Crystal record: Cs2AgCl (P4/mmm)

Cs2AgCl was modelled from Cs2AgI (P4/mmm) by replacing I by Cl.

How was it computed?
HSE06: hybrid DFT (VASP), gave the structure
G0W0@r2SCAN: many-body GW (VASP), at the HSE06 geometry
r2SCAN: meta-GGA DFT (VASP), relaxed for itself
SevenNet-l3i5: machine-learned potential, relaxed for itself

Computing times, on virtual CPUs of a shared Intel Xeon server
Method | k-points | One run
HSE06 (VASP) | 6×6×3 | 4.2 min on 8 CPUs
r2SCAN (VASP) | 7×7×3 | 67 s on 1 CPU
MGGAC (VASP) | 7×7×3 | 68 s on 1 CPU
RS-DDH (VASP) | 4×4×2 | 3.9 min on 1 CPU
G0W0@r2SCAN (VASP) | 4×4×2 | 8.2 min on 16 CPUs
evGW0@r2SCAN (VASP) | 4×4×2 | 13 min on 16 CPUs
SevenNet-l3i5 | n/a | under 1 s on 1 CPU
One run is the wall time to compute the 4-atom cell from scratch, at fixed geometry with those k-points, plus any analysis of its bands, orbitals and charges, which differs between methods. One run of RS-DDH (VASP) leaves out the run for its permittivity. Semilocal runs correct the energies, forces and stresses of HSE06 (VASP) for a coarse k-mesh, and a single run's time leaves them out.

The G0W0@r2SCAN gap is rough, as its basis and k-mesh aren't fully converged.

Where are the atoms?
Tetragonal, P4/mmm (No. 123), with a = 4.293 Å, c = 8.936 Å
Ag 1c (1/2, 1/2, 0)
Cl 1d (1/2, 1/2, 1/2)
Cs 2g (0, 0, 0.273)

What is known of its stability?
At 0 K, PBEsol in the program GPAW finds no imaginary vibration at the zone centre.

What does the calculation predict?
Property | Method and value
Band gap (eV) | HSE06 gives 0.89, G0W0@r2SCAN gives 1.97, r2SCAN gives 0.97
Formation energy (eV/atom) | HSE06 gives −0.953, r2SCAN gives −1.052, SevenNet-l3i5 gives −0.897
Volume per atom (Å³) | HSE06 gives 41.17, r2SCAN gives 39.31, SevenNet-l3i5 gives 41.50
Bulk modulus (GPa) | SevenNet-l3i5 gives 10
Harmonic-mean electron mass (m_e) | r2SCAN gives 0.391
Harmonic-mean hole mass (m_e) | r2SCAN gives 0.37
Shear modulus (GPa) | SevenNet-l3i5 gives 6
Debye temperature from elasticity (K) | SevenNet-l3i5 gives 115
Highest TO phonon at Γ (cm⁻¹) | r2SCAN gives 106, SevenNet-l3i5 gives 85

In HSE06 the gap is indirect. The self-consistent evGW0@r2SCAN in the program VASP gives a band gap of 2.11 eV.